Relaxed structures: PbMgS2

Hydrostatic pressure was applied to PbMgS2. The atoms and the lattice relaxed at each pressure.

PbMgS2 (R3m), at 1.5 GPa, relaxed in rev-vdW-DF2 (VASP):
{"group": "R3m", "cell": {"a": 4.032, "c": 23.16}, "sites": [["Mg", "3a", 0, 0, 0.4995], ["Pb", "3a", 0, 0, 0.996], ["S", "3a", 0, 0, 0.3919], ["S", "3a", 0, 0, 0.8626]]}

PbMgS2 (R3m), at 3 GPa, relaxed in rev-vdW-DF2 (VASP):
{"group": "R3m", "cell": {"a": 3.981, "c": 23.032}, "sites": [["Mg", "3a", 0, 0, 0.5007], ["Pb", "3a", 0, 0, 0.0047], ["S", "3a", 0, 0, 0.1369], ["S", "3a", 0, 0, 0.6077]]}

PbMgS2 (R3m), at 6 GPa, relaxed in rev-vdW-DF2 (VASP):
{"group": "R3m", "cell": {"a": 3.887, "c": 22.88}, "sites": [["Mg", "3a", 0, 0, 0.5012], ["Pb", "3a", 0, 0, 0.006], ["S", "3a", 0, 0, 0.1357], ["S", "3a", 0, 0, 0.6071]]}
